Relaxed structures: SnGeTe2

The Ge and Sn atoms of SnGeTe2 were arranged in different patterns on the sites that they share. All patterns used one cell of 12 atoms with 6 of these sites, and the atoms and the lattice relaxed.

SnGeTe2 (C2/m), R-3m order, relaxed in r2SCAN:
{"group": "C2/m", "cell": {"a": 7.548, "b": 4.36, "c": 7.575, "beta": 109.39}, "sites": [["Ge", "2a", 0, 0, 0], ["Sn", "2d", 0, 0.5, 0.5], ["Te", "4i", 0.2441, 0.5, 0.233]]}

SnGeTe2 (C2/m), R-3m order, relaxed in PBE:
{"group": "C2/m", "cell": {"a": 7.596, "b": 4.384, "c": 7.625, "beta": 109.37}, "sites": [["Ge", "2a", 0, 0, 0], ["Sn", "2d", 0, 0.5, 0.5], ["Te", "4i", 0.2438, 0.5, 0.2319]]}

SnGeTe2 (Cm), relaxed in r2SCAN:
{"group": "Cm", "cell": {"a": 23.725, "b": 4.33, "c": 7.516, "beta": 108.38}, "sites": [["Ge", "2a", 0.0155, 0, 0.0122], ["Ge", "2a", 0.1722, 0.5, 0.0099], ["Ge", "2a", 0.1733, 0, 0.5046], ["Sn", "2a", 0.0082, 0.5, 0.5104], ["Sn", "2a", 0.3372, 0, 0.0031], ["Sn", "2a", 0.3401, 0.5, 0.5097], ["Te", "2a", 0.0785, 0.5, 0.2326], ["Te", "2a", 0.0806, 0, 0.7576], ["Te", "2a", 0.2345, 0.5, 0.7325], ["Te", "2a", 0.2358, 0, 0.2369], ["Te", "2a", 0.4108, 0.5, 0.2404], ["Te", "2a", 0.4134, 0, 0.7502]]}

SnGeTe2 (Cm), relaxed in PBE:
{"group": "Cm", "cell": {"a": 23.505, "b": 4.368, "c": 7.587, "beta": 108.69}, "sites": [["Ge", "2a", 0.0135, 0, 0.0105], ["Ge", "2a", 0.1707, 0.5, 0.0091], ["Ge", "2a", 0.1719, 0, 0.503], ["Sn", "2a", 0.0074, 0.5, 0.51], ["Sn", "2a", 0.3359, 0, 0.002], ["Sn", "2a", 0.3392, 0.5, 0.5087], ["Te", "2a", 0.0794, 0.5, 0.2325], ["Te", "2a", 0.0822, 0, 0.76], ["Te", "2a", 0.2353, 0.5, 0.7324], ["Te", "2a", 0.2369, 0, 0.2385], ["Te", "2a", 0.4125, 0.5, 0.2403], ["Te", "2a", 0.4151, 0, 0.753]]}
